Relaxed structures: Cs2Pb2BrCl5

In Cs2Pb2BrCl5, every Pb atom was replaced by Sr or Sn. Each began in the structure of Cs2Pb2BrCl5, and the atoms and the lattice relaxed within its symmetry.

Cs2Sr2BrCl5 (I4/mmm), unstable to distortion according to a learned potential, relaxed in PBEsol (VASP):
{"group": "I4/mmm", "cell": {"a": 7.931, "c": 11.551}, "sites": [["Br", "2a", 0, 0, 0], ["Cl", "2b", 0, 0, 0.5], ["Cl", "8f", 0.25, 0.25, 0.25], ["Cs", "4c", 0, 0.5, 0], ["Sr", "4e", 0, 0, 0.2565]]}

Cs2Sn2BrCl5 (I4/mmm), unstable to distortion according to a learned potential, relaxed in PBEsol (VASP):
{"group": "I4/mmm", "cell": {"a": 7.787, "c": 11.295}, "sites": [["Br", "2a", 0, 0, 0], ["Cl", "2b", 0, 0, 0.5], ["Cl", "8f", 0.25, 0.25, 0.25], ["Cs", "4c", 0, 0.5, 0], ["Sn", "4e", 0, 0, 0.2554]]}
